Computed properties of B5AlN4As2 (R3)

B5AlN4As2 was modelled from Ga5AlN4P2 (R3; itself made from GaN by substitution) by replacing Ga by B, then replacing P by As.

Structure relaxed by r2SCAN in the program VASP. Also run on that structure: the hybrid HSE06 (VASP). Relaxed separately: PBEsol (VASP).

Computing times, on virtual CPUs of a shared Intel Xeon server
Method | k-points | One run
r2SCAN (VASP) | 8×8×8 | 6 min on 2 CPUs
PBEsol (VASP) | 8×8×8 | 4.3 min on 1 CPU
SCAN (VASP) | 8×8×8 | 7.3 min on 2 CPUs
r2SCAN0 (VASP) | 4×4×4 | 4.5 min on 16 CPUs
HSE06 (VASP) | 8×8×8 | 61 min on 16 CPUs
RPA@r2SCAN (VASP) | n/a | 40 min on 8 CPUs
HSE06+BSE (VASP) | 7×7×7 | 35 min on 16 CPUs
One run is the wall time to compute the 12-atom cell from scratch, at fixed geometry with those k-points, plus any analysis of its bands, orbitals and charges, which differs between methods. HSE06 (VASP) takes its exact exchange from every second k-point along each axis. The time of a method with +BSE in its name includes its semilocal bands and screening, but not the run whose gap it borrows. The RPA's time for a cell covers about twenty starts of its program, on the primitive cell and several k-meshes, which count as one run.

The HSE06 k-mesh misses a band edge, which was reached by a step of 0.12 eV along the r2SCAN bands. Optical values are for the mean permittivity over polarisations, from direct transitions, broadened by 0.1 eV or more, and lack excitons, local fields and phonons. They have a k-mesh of their own (12×12×12), which can leave them a few per cent off. For HSE06 they come from the transitions of r2SCAN, all moved by the difference between the direct gaps, which can jump by a few tenths of an eV where that gap changes its k-point or its bands. The onset of absorption is not the band gap. In tests on known crystals, it was typically 23% too low in PBEsol and 8% too low in r2SCAN, but 9% too high with the hybrid HSE06.

data_B5AlN4As2
_symmetry_space_group_name_H-M 'R3'
_symmetry_Int_Tables_number 146
_cell_length_a 5.045
_cell_length_b 5.045
_cell_length_c 15.677
_cell_angle_alpha 90
_cell_angle_beta 90
_cell_angle_gamma 120
loop_
_atom_site_label
_atom_site_fract_x
_atom_site_fract_y
_atom_site_fract_z
N1 0.3371 0.2843 0.1223
N2 0 0 0.9894
Al1 0 0 0.4758
As1 0 0 0.6258
As2 0 0 0.2974
B1 0.2841 0.2723 0.0137
B2 0 0 0.1549
B3 0 0 0.799

Property | Method and value
Band gap (eV) | r2SCAN gives 2.18, HSE06 gives 2.74, PBEsol gives 1.65
Formation energy (eV/atom) | r2SCAN gives −0.468, PBEsol gives −0.458
Volume per atom (Å³) | r2SCAN gives 9.60, PBEsol gives 9.51
Onset of strong absorption (10 per μm), in eV | r2SCAN gives 3.38, HSE06 gives 3.95, PBEsol gives 2.85

In r2SCAN the gap is indirect; the valence edge is mainly As p and B p. r2SCAN0 typically makes a semiconductor's gap 0.7 eV too wide. The hybrid r2SCAN0 in the program VASP disagrees on the band gap, giving 3.67 eV. Excitons were added by the Bethe-Salpeter equation (HSE06+BSE, in VASP), on r2SCAN bands moved rigidly to the gap of HSE06. The equation's k-mesh and limited bands can put its refractive index 5% off, or 10% near the absorption edge. HSE06's gap is often 1 to 3 eV too narrow in a wide-gap crystal, and about 1 eV in a thin film, which puts the excitons too low by as much, and an index up to 15% too high. In HSE06+BSE, the mean refractive index at 589 nm is 2.80.

At 0 K, the machine-learned potential MACE-MPA-0 finds no imaginary vibration at the zone centre. The RPA's numerical error is about 5 meV per atom in a crystal with a clear gap and 15 in one without, or at times three times that, so it doesn't resolve smaller differences. In RPA@r2SCAN (VASP), at the r2SCAN geometry, this crystal's formation energy from the elements is −0.414 eV/atom.